Tetragonal ZnY2GeN4 from first principles

This crystal was derived from ZnGa2GeN4 (I-42m) by replacing Ga by Y.

Structure relaxed by PBEsol in the program VASP. Relaxed separately: the hybrid HSE06 (VASP), the machine-learned potential PET-OMat-S and r2SCAN (VASP).

Computing times, on virtual CPUs of a shared Intel Xeon server
Method | k-points | One run
PBEsol (VASP) | 7×7×7 | 2.2 min on 1 CPU
r2SCAN (VASP) | 7×7×7 | 4.2 min on 4 CPUs
M11 (VASP) | 4×4×4 | 30 min on 16 CPUs
HSE06 (VASP) | 4×4×4 | 28 min on 16 CPUs
PET-OMat-S | n/a | under 1 s on 1 CPU
One run is the wall time to compute the 8-atom cell from scratch, at fixed geometry with those k-points, plus any analysis of its bands, orbitals and charges, which differs between methods. Semilocal runs correct the energies, forces and stresses of HSE06 (VASP) for a coarse k-mesh, and a single run's time leaves them out.

The HSE06 k-mesh is coarse, which can put its gap about 0.05 eV off.

data_ZnY2GeN4
_symmetry_space_group_name_H-M 'I-42m'
_symmetry_Int_Tables_number 121
_cell_length_a 4.945
_cell_length_b 4.945
_cell_length_c 9.507
_cell_angle_alpha 90
_cell_angle_beta 90
_cell_angle_gamma 90
loop_
_atom_site_label
_atom_site_fract_x
_atom_site_fract_y
_atom_site_fract_z
N1 0.2719 0.2719 0.108
Zn1 0 0 0
Y1 0 0.5 0.25
Ge1 0 0 0.5

Y has 4 N at 2.21 Å; Zn has 4 N at 2.16 Å; Ge has 4 N at 1.90 Å.

Property | PBEsol | HSE06 | PET-OMat-S | r2SCAN
Band gap (eV) | 0.62 | 1.90 | n/a | 1.05
Formation energy (eV/atom) | −0.817 | −0.811 | −0.775 | −0.903
Volume per atom (Å³) | 14.53 | 14.71 | 15.06 | 14.76
Mean static permittivity | 14.4 | n/a | n/a | n/a
Bulk modulus (GPa) | 127 | n/a | 112 | n/a
Harmonic-mean electron mass (m_e) | 0.234 | n/a | n/a | 0.242
Harmonic-mean hole mass (m_e) | 1.49 | n/a | n/a | 1.61
Long-wavelength refractive index | 2.65 | n/a | n/a | n/a
Shear modulus (GPa) | 29 | n/a | 30 | n/a

In PBEsol the gap is indirect; the valence edge is mainly N p. M11 typically makes a semiconductor's gap 4.2 eV too wide. The hybrid M11 in the program VASP disagrees on the band gap, giving 7.03 eV.

At 0 K, PBEsol finds no imaginary vibration at the zone centre.